Orthorhombic VAl2 from first principles

VAl2 was modelled from TiAl2 (Cmmm) by replacing Ti by V.

The geometry is from r2SCAN (our DFT code, 500 eV cutoff) under symmetry constraints. Values from the hybrid HSE06 (our DFT code) follow a separate relaxation.

Computing times, on virtual CPUs of a shared AMD EPYC server
Method | k-points | One run
r2SCAN (our DFT code) | 10×10×9 | 70 s on 1 CPU
r2SCAN+rVV10 (our DFT code) | 10×10×9 | 49 s on 1 CPU
r2SCAN-L (VASP) | 10×10×9 | not given
HSE06 (our DFT code) | 8×8×7 | 67 s on 4 CPUs
HSE12s (our DFT code) | 8×8×7 | 55 s on 4 CPUs
PBEsol+DMFT (w2dynamics) | 10×10×10 | not given
One run is the wall time to compute the 6-atom cell from scratch, at fixed geometry with those k-points, plus any analysis of its bands, orbitals and charges, which differs between methods. DMFT's k-points and times are for primitive cells, which can have fewer atoms, and one run covers its bands and all the iterations of its loop.

The plasma energy is the unscreened one, from the bands' slopes on the Fermi surface, which was sampled on a fine grid of its own, and not on the k-mesh. It is not the plasmon's energy, which is shifted by transitions between bands. Among metals that have been measured, Drude fits to optical data mostly come within 10% of such values for simple and noble metals. They are up to about 40% lower for transition metals and their compounds, and lower still for strongly correlated ones. The mean over directions is a root mean square. The resistivity is only the part that phonons cause in a perfect, ordered crystal, by the Boltzmann equation with harmonic phonons and no thermal expansion. In tests, half of 74 compounds measured 1.1 to 2 times r2SCAN's value, or 1.2 to 2.1 times PBEsol's, in part from their defects. A quarter measured more, carbides often several times as much, and a few about a third less than was computed. The mean over directions is the inverse of the mean conductivity, and is near a polycrystal's value. HSE06 tends to make a metal's bands too wide and its moments too large, so a GGA is often nearer to measurement.

The crystal is orthorhombic (Cmmm). Its primitive cell in JSON:
{"lattice_angstrom": [[1.918, -5.9024, 0.0], [1.918, 5.9024, 0.0], [0.0, 0.0, 3.8089]], "species": ["Al", "Al", "Al", "Al", "V", "V"], "fractional": [[0.0, 0.0, 0.0], [0.5, 0.5, 0.5], [0.8252, 0.1748, 0.5], [0.1748, 0.8252, 0.5], [0.6537, 0.3463, 0.0], [0.3463, 0.6537, 0.0]]}

At 0 K, r2SCAN finds no imaginary vibration in a supercell of 288 atoms.

Property | Method and value
Formation energy (eV/atom) | r2SCAN gives −0.250, HSE06 gives −0.274
Volume per atom (Å³) | r2SCAN gives 14.37, HSE06 gives 14.33
Resistivity from phonons at 300 K (mean over directions), in μΩ cm | r2SCAN gives 26.4
Drude plasma energy (mean over directions), in eV | r2SCAN gives 3.84

It has no band gap in r2SCAN, and the states at the Fermi level are mainly V d. It has none in HSE06 or HSE12s either. Dynamical mean-field theory (PBEsol+DMFT in w2dynamics; U = 4.9 eV and J = 0.64 eV on V d) describes the paramagnet at 600 K. Such results depend on U and J. The paramagnet is a Fermi liquid. It has a mass enhancement of 1.4 and no large unscreened d moment.